Relaxed structures: Li

In pure Li, a fraction x of the Li atoms was replaced by Na. Every composition used one cell of 6 atoms, and the atoms and the lattice relaxed.

Li (R-3m), relaxed in PBEsol (VASP):
{"group": "R-3m", "cell": {"a": 4.833, "c": 2.981}, "sites": [["Li", "3a", 0, 0, 0]]}

Li (R-3m), relaxed in WC (SIESTA):
{"group": "R-3m", "cell": {"a": 4.841, "c": 2.969}, "sites": [["Li", "3a", 0, 0, 0]]}

NaLi5 (P-3m1), relaxed in PBEsol (VASP):
{"group": "P-3m1", "cell": {"a": 5.033, "c": 6.225}, "sites": [["Li", "1b", 0, 0, 0.5], ["Li", "2d", "1/3", "2/3", 0.3408], ["Li", "2d", "1/3", "2/3", 0.8139], ["Na", "1a", 0, 0, 0]]}

Na2Li (P-3m1), relaxed in PBEsol (VASP):
{"group": "P-3m1", "cell": {"a": 5.581, "c": 6.863}, "sites": [["Li", "2d", "1/3", "2/3", 0.3423], ["Na", "1a", 0, 0, 0], ["Na", "1b", 0, 0, 0.5], ["Na", "2d", "1/3", "2/3", 0.8228]]}

Na2Li (P-3m1), relaxed in WC (SIESTA):
{"group": "P-3m1", "cell": {"a": 5.631, "c": 6.921}, "sites": [["Li", "2d", "1/3", "2/3", 0.3413], ["Na", "1a", 0, 0, 0], ["Na", "1b", 0, 0, 0.5], ["Na", "2d", "1/3", "2/3", 0.8233]]}

Na (R-3m), relaxed in PBEsol (VASP):
{"group": "R-3m", "cell": {"a": 5.9, "c": 3.608}, "sites": [["Na", "3a", 0, 0, 0]]}

Na (R-3m), relaxed in WC (SIESTA):
{"group": "R-3m", "cell": {"a": 5.91, "c": 3.617}, "sites": [["Na", "3a", 0, 0, 0]]}
